Relaxed structures: RhF3

One point defect at a time was put into RhF3: F vacancy; Rh vacancy; O interstitial. The perfect cell has 32 atoms. Its lattice was held, and the atoms relaxed.

A neutral F vacancy in RhF3 (R-3c), 32-atom cell, spin-polarized, relaxed in PBEsol (VASP):
{"group": "C2", "cell": {"a": 10.664, "b": 9.758, "c": 7.227, "beta": 96.89}, "sites": [["F", "2a", 0, 0.0822, 0], ["F", "2b", 0, 0.4307, 0.5], ["F", "2b", 0, 0.9173, 0.5], ["F", "4c", 0.0822, 0.6674, 0.6808], ["F", "4c", 0.0833, 0.1662, 0.6682], ["F", "4c", 0.0837, 0.3314, 0.165], ["F", "4c", 0.0839, 0.8333, 0.1667], ["F", "4c", 0.1654, 0.5839, 0.3254], ["F", "4c", 0.1662, 0.9166, 0.8321], ["F", "4c", 0.1667, 0.4151, 0.8395], ["F", "4c", 0.1671, 0.0828, 0.3308], ["F", "4c", 0.2437, 0.6667, 0.9993], ["F", "4c", 0.2484, 0.3315, 0.4994], ["Rh", "4c", 0.0002, 0.9997, 0.2499], ["Rh", "4c", 0.0003, 0.4998, 0.7632], ["Rh", "4c", 0.2496, 0.2501, 0.7507], ["Rh", "4c", 0.2497, 0.7497, 0.7511]]}

A neutral Rh vacancy in RhF3 (R-3c), 32-atom cell, spin-polarized, relaxed in PBEsol (VASP):
{"group": "R-3", "cell": {"a": 9.758, "c": 13.581}, "sites": [["F", "18f", 0.0003, 0.1678, 0.7497], ["F", "18f", 0.0007, 0.6703, 0.7487], ["F", "18f", 0.0016, 0.8353, 0.9165], ["F", "18f", 0.0121, 0.1803, 0.4143], ["Rh", "3a", 0, 0, 0], ["Rh", "9d", 0, 0.5, 0.5], ["Rh", "9e", 0, 0.5, 0]]}

A neutral O interstitial in RhF3 (R-3c), 32-atom cell, relaxed in PBEsol (VASP):
33
Lattice="0 5.6336 4.527 -4.8789 -2.8168 4.527 4.8789 -2.8168 4.527" pbc="T T T"
Rh -2.425 -1.396 2.274
Rh 0 2.772 2.282
F 0.821 -1.444 3.351
F -1.601 -0.025 3.431
F 0.883 1.377 3.373
Rh 4.845 -2.797 4.533
Rh -2.401 1.369 4.566
F -3.249 -2.864 5.608
F 1.659 -2.843 5.639
F -3.313 -0.061 5.591
F 1.599 -0.058 5.588
F 1.676 2.769 5.618
F -0.777 -1.46 5.695
F -0.787 1.341 5.71
F -0.817 4.231 5.657
F 4.077 -1.489 5.767
Rh 0.043 -0.073 6.827
F -2.383 0.8 7.744
F -4.286 1.61 7.703
F 0.815 -4.217 7.93
F -1.592 -2.904 7.923
F 0.924 -1.483 7.893
F 0.845 1.401 7.906
F 3.293 -0.041 7.977
F 3.209 2.84 7.957
F -1.599 2.926 7.987
O -1.293 -0.136 8.172
Rh -2.369 -1.478 9.03
Rh 0.04 2.809 9.054
F -0.812 -1.491 10.216
F 1.674 0.008 10.174
F -0.762 1.431 10.228
Rh -2.433 1.379 11.286
